Crystal record: BaZrN2 (I-42d)

This crystal was built from BaTiN2 (I-42d) by replacing Ti by Zr.

How was it computed?
VASP relaxed the cell in r2SCAN, with PBE PAW potentials (N, Zr_sv, Ba_sv_GW), a 520 eV cutoff, Gaussian smearing of 0.02 eV. That geometry also served for the hybrid HSE06 (VASP).

Computing times, on virtual CPUs of a shared Intel Xeon server
Method | k-points | One run
r2SCAN (VASP) | 6×6×6 | not given
GLLB-SC (GPAW) | 6×6×6 | 4.8 min on 2 CPUs
mBEEF (VASP) | 6×6×6 | not given
M05-2X (VASP) | 3×3×3 | not given
HSE06 (VASP) | 3×3×3 | not given
One run is the wall time to compute the 8-atom cell from scratch, at fixed geometry with those k-points, plus any analysis of its bands, orbitals and charges, which differs between methods.

A mobility here is the drift mobility that phonons alone allow, with no impurities, defects or alloy disorder; a Hall mobility can be 0.6 to 2 times that. It is from the Boltzmann equation at the r2SCAN geometry, with bands fitted to a separate HSE06 run and spin–orbit coupling added. The phonons and couplings are PBEsol's, as the program for them takes no meta-GGA. The phonons are adjusted to match the speeds of sound and zone-centre vibrations of r2SCAN (VASP), and PBEsol's permittivity is lowered by a rule tuned to measured ones. In tests with r2SCAN the mobility was 0.7 to 1.2 times the highest measured one for the purest crystals (Si, Ge, GaAs and InP). Across 33 crystals this ratio was typically 1.3, as it was with PBEsol, and between 0.8 and 5 in four cases out of five. A change of under about 10% can be numerical. For electrons, two kinds of valley lie so close in energy that HSE06's usual error could change the mobility greatly.

Where are the atoms?
{"space_group": "I-42d (No. 122)", "abc_angstrom": [6.006, 6.006, 8.621], "angles": [90, 90, 90], "sites": [["N", "8d", 0.25, 0.1587, 0.375], ["Zr", "4b", 0, 0, 0.5], ["Ba", "4a", 0, 0, 0]]}

What does the calculation predict?
Property | r2SCAN | HSE06
Band gap (eV) | 2.65 | 3.16
Formation energy (eV/atom) | −1.503 | n/a
Volume per atom (Å³) | 19.43 | n/a
Electron mobility at 300 K (mean over directions), in cm²/(V s) | 66.8 | n/a

In r2SCAN the valence edge is mainly N p. M05-2X typically makes a semiconductor's gap 2.1 eV too wide. The hybrid M05-2X in the program VASP disagrees on the band gap, giving 5.67 eV. GLLB-SC in the program GPAW disagrees on the band gap, giving 4.20 eV.

What has been measured?
A sample of this composition has been made, with a cell that fits P4/nmm (quoted by Orisakwe et al., 2014).

What is known of its stability?
At 0 K, r2SCAN finds no imaginary vibration at the zone centre, though the machine-learned potential SevenNet-0+D3(BJ) finds a vibration that is very soft or unstable.